Relaxed structures: Si2GeSn

The amount of In in Si2GeSn was varied, by putting it in place of one Si atom (next to 1 Ge and 3 Sn) in cells of 36, 16 and 8 atoms. In each cell the atoms and the lattice relaxed.

Si2GeSn (P3m1), relaxed in LDA (Quantum ESPRESSO):
{"group": "P3m1", "cell": {"a": 4.028, "c": 6.677}, "sites": [["Ge", "1b", "1/3", "2/3", 0.0627], ["Si", "1b", "1/3", "2/3", 0.4212], ["Si", "1c", "2/3", "1/3", 0.951], ["Sn", "1c", "2/3", "1/3", 0.5651]]}

Si2GeSn (P3m1), relaxed in MS2 (GPAW):
{"group": "P3m1", "cell": {"a": 4.069, "c": 6.741}, "sites": [["Ge", "1b", "1/3", "2/3", 0.0632], ["Si", "1b", "1/3", "2/3", 0.4219], ["Si", "1c", "2/3", "1/3", 0.9505], ["Sn", "1c", "2/3", "1/3", 0.5644]]}

In substituting for Si (next to 1 Ge and 3 Sn) in Si2GeSn (P3m1), 5.56% In, relaxed in r2SCAN (VASP):
{"group": "R3m", "cell": {"a": 12.222, "c": 20.452}, "sites": [["Ge", "3a", 0, 0, 0.2441], ["Ge", "3a", 0, 0, 0.5766], ["Ge", "3a", 0, 0, 0.9011], ["Ge", "18c", 0.0022, 0.3343, 0.5774], ["In", "3a", 0, 0, 0.0258], ["Si", "3a", 0, 0, 0.3631], ["Si", "3a", 0, 0, 0.6955], ["Si", "9b", 0.2209, 0.4419, 0.8749], ["Si", "9b", 0.2219, 0.4437, 0.206], ["Si", "9b", 0.222, 0.444, 0.5358], ["Si", "18c", 0.0013, 0.334, 0.6957], ["Sn", "9b", 0.2176, 0.4352, 0.7489], ["Sn", "9b", 0.2212, 0.4424, 0.4087], ["Sn", "9b", 0.2217, 0.4434, 0.0774]]}

In substituting for Si (next to 1 Ge and 3 Sn) in Si2GeSn (P3m1), 5.56% In, relaxed in PBEsol (GPAW):
{"group": "R3m", "cell": {"a": 12.206, "c": 20.411}, "sites": [["Ge", "3a", 0, 0, 0.2442], ["Ge", "3a", 0, 0, 0.5764], ["Ge", "3a", 0, 0, 0.9008], ["Ge", "18c", 0.0024, 0.3344, 0.5772], ["In", "3a", 0, 0, 0.0254], ["Si", "3a", 0, 0, 0.3635], ["Si", "3a", 0, 0, 0.6956], ["Si", "9b", 0.2211, 0.4422, 0.8751], ["Si", "9b", 0.2219, 0.4437, 0.206], ["Si", "9b", 0.2219, 0.4439, 0.5355], ["Si", "18c", 0.0017, 0.3344, 0.6958], ["Sn", "9b", 0.2181, 0.4361, 0.7492], ["Sn", "9b", 0.2211, 0.4423, 0.4086], ["Sn", "9b", 0.2217, 0.4433, 0.0777]]}

In substituting for Si (next to 1 Ge and 3 Sn) in Si2GeSn (P3m1), 5.56% In, relaxed in LDA (CP2K):
{"group": "R3m", "cell": {"a": 12.055, "c": 20.153}, "sites": [["Ge", "3a", 0, 0, 0.2442], ["Ge", "3a", 0, 0, 0.5766], ["Ge", "3a", 0, 0, 0.9008], ["Ge", "18c", 0.0023, 0.3344, 0.5773], ["In", "3a", 0, 0, 0.0257], ["Si", "3a", 0, 0, 0.3635], ["Si", "3a", 0, 0, 0.6958], ["Si", "9b", 0.221, 0.4421, 0.8749], ["Si", "9b", 0.2219, 0.4437, 0.2059], ["Si", "9b", 0.222, 0.4439, 0.5355], ["Si", "18c", 0.0014, 0.3342, 0.696], ["Sn", "9b", 0.2178, 0.4355, 0.7489], ["Sn", "9b", 0.2211, 0.4422, 0.4085], ["Sn", "9b", 0.2217, 0.4435, 0.0774]]}

In substituting for Si (next to 1 Ge and 3 Sn) in Si2GeSn (P3m1), 12.5% In, relaxed in r2SCAN (VASP):
16
Lattice="-4.0694 0.0025 6.9085 4.0694 0.0025 6.9085 -4.0694 7.083 0.0026" pbc="T T T"
In 0 2.421 2.798
Si -2.002 5.895 2.906
Sn -4.069 4.735 3.859
Sn -2.076 1.118 3.967
Si -4.069 4.741 6.487
Si -2.041 1.161 6.554
Si 2.041 1.161 6.554
Si 0 4.748 6.656
Ge -4.069 2.387 7.167
Ge 0 2.352 7.364
Ge -6.077 5.904 7.382
Ge -2.062 5.904 7.382
Si 0 2.343 9.822
Si -2.068 5.897 9.815
Sn -1.994 1.12 10.876
Sn -4.069 4.817 10.969

In substituting for Si (next to 1 Ge and 3 Sn) in Si2GeSn (P3m1), 12.5% In, relaxed in PBEsol (GPAW):
16
Lattice="-4.0586 0.0027 6.8967 4.0586 0.0027 6.8967 -4.0586 7.0655 0.0029" pbc="T T T"
In 0 2.433 2.78
Si -1.99 5.879 2.904
Sn -4.059 4.722 3.844
Sn -2.053 1.119 3.961
Si -2.03 1.156 6.542
Si 2.03 1.156 6.542
Si -4.059 4.732 6.461
Si 0 4.733 6.659
Ge -4.059 2.382 7.145
Ge 0 2.343 7.358
Ge -6.055 5.888 7.366
Ge -2.062 5.888 7.366
Si 0 2.329 9.816
Si -2.068 5.882 9.8
Sn -2.006 1.121 10.858
Sn -4.059 4.805 10.97

In substituting for Si (next to 1 Ge and 3 Sn) in Si2GeSn (P3m1), 12.5% In, relaxed in LDA (CP2K):
16
Lattice="-4.013 0.003 6.8088 4.013 0.003 6.8088 -4.013 6.9818 0.0031" pbc="T T T"
In 0 2.398 2.751
Si -1.974 5.81 2.871
Sn -4.013 4.666 3.799
Sn -2.037 1.105 3.908
Si -4.013 4.675 6.384
Si -2.009 1.143 6.457
Si 2.009 1.143 6.457
Si 0 4.678 6.564
Ge -4.013 2.352 7.054
Ge 0 2.317 7.263
Ge -5.99 5.818 7.275
Ge -2.036 5.818 7.275
Si 0 2.305 9.693
Si -2.039 5.813 9.68
Sn -1.976 1.108 10.716
Sn -4.013 4.753 10.817

In substituting for Si (next to 1 Ge and 3 Sn) in Si2GeSn (P3m1), 25% In, relaxed in r2SCAN (VASP):
8
Lattice="4.0621 0 0 -2.031 3.5179 0 0 0 14.2737" pbc="T T T"
Ge 0 2.345 0.211
In 0 2.345 2.838
Sn 2.031 1.173 4.378
Si 2.031 1.173 6.956
Ge 0 2.345 7.727
Si 0 2.345 10.143
Sn 2.031 1.173 11.114
Si 2.031 1.173 13.726

In substituting for Si (next to 1 Ge and 3 Sn) in Si2GeSn (P3m1), 25% In, relaxed in PBEsol (GPAW):
8
Lattice="4.0475 0 0 -2.0237 3.5052 0 0 0 14.2545" pbc="T T T"
Ge 0 2.337 0.212
In 0 2.337 2.826
Sn 2.024 1.168 4.373
Si 2.024 1.168 6.947
Ge 0 2.337 7.714
Si 0 2.337 10.133
Sn 2.024 1.168 11.106
Si 2.024 1.168 13.707

In substituting for Si (next to 1 Ge and 3 Sn) in Si2GeSn (P3m1), 25% In, relaxed in LDA (Quantum ESPRESSO):
8
Lattice="4.0068 0 0 -2.0034 3.47 0 0 0 14.1189" pbc="T T T"
Ge 0 2.313 0.213
In 0 2.313 2.799
Sn 2.003 1.157 4.327
Si 2.003 1.157 6.88
Ge 0 2.313 7.638
Si 0 2.313 10.03
Sn 2.003 1.157 11.004
Si 2.003 1.157 13.584

In substituting for Si (next to 1 Ge and 3 Sn) in Si2GeSn (P3m1), 25% In, relaxed in MS2 (GPAW):
8
Lattice="4.0464 0 0 -2.0232 3.5043 0 0 0 14.2508" pbc="T T T"
Ge 0 2.336 0.218
In 0 2.336 2.833
Sn 2.023 1.168 4.362
Si 2.023 1.168 6.942
Ge 0 2.336 7.71
Si 0 2.336 10.127
Sn 2.023 1.168 11.103
Si 2.023 1.168 13.708
